Relaxed structures: CaAgP

One point defect at a time was put into CaAgP: P vacancy (next to 6 Ag and 3 Ca); Ca interstitial. The perfect cell has 27 atoms. Its lattice was held, and the atoms relaxed.

A neutral P vacancy (next to 6 Ag and 3 Ca) in CaAgP (P-62m), 27-atom cell, relaxed in PBE (GPAW):
{"group": "R3m", "cell": {"a": 12.241, "c": 12.605}, "sites": [["Ag", "9b", 0.1596, 0.0798, 0.0019], ["Ag", "9b", 0.1604, 0.0802, 0.3325], ["Ag", "9b", 0.1719, 0.086, 0.6659], ["Ca", "9b", 0.059, 0.5295, 0.1681], ["Ca", "9b", 0.0591, 0.5296, 0.499], ["Ca", "9b", 0.0647, 0.5323, 0.8327], ["P", "3a", 0, 0, 0.5051], ["P", "3a", 0, 0, 0.8277], ["P", "18c", 0.002, 0.3335, 0]]}

A neutral Ca interstitial in CaAgP (P-62m), 27-atom cell, relaxed in PBE (GPAW):
28
Lattice="3.5336 -6.1205 -4.2017 -7.0673 0 -4.2017 3.5336 6.1205 -4.2017" pbc="T T T"
Ag -0.593 -1.027 -11.754
P 0.484 0.839 -10.345
Ag -1.072 -1.857 -9.155
Ag 1.373 -0.812 -8.693
Ag -1.389 0.783 -8.693
Ca 1.058 1.832 -7.814
Ca -1.726 -2.99 -6.564
Ca 3.832 -0.094 -6.587
Ca -1.997 3.271 -6.587
P -0.151 -0.261 -6.36
Ca 1.501 -2.633 -6.283
Ca -3.031 -0.017 -6.283
Ca 0.381 -5.935 -6.175
Ca -5.33 -2.638 -6.175
Ca 2.059 3.566 -5.581
Ag 1.674 -0.029 -4.402
Ag -0.862 1.436 -4.402
P 3.494 -1.985 -4.296
P -3.466 2.033 -4.296
Ag 2.741 -4.468 -4.226
Ag -5.24 0.14 -4.226
P 3.505 1.772 -4.226
P -0.218 3.922 -4.226
P 0.166 -3.901 -4.087
P -3.461 -1.807 -4.087
Ag -0.839 -1.454 -4.088
Ca 1.35 2.339 -2.349
P -0.069 -0.119 -1.904
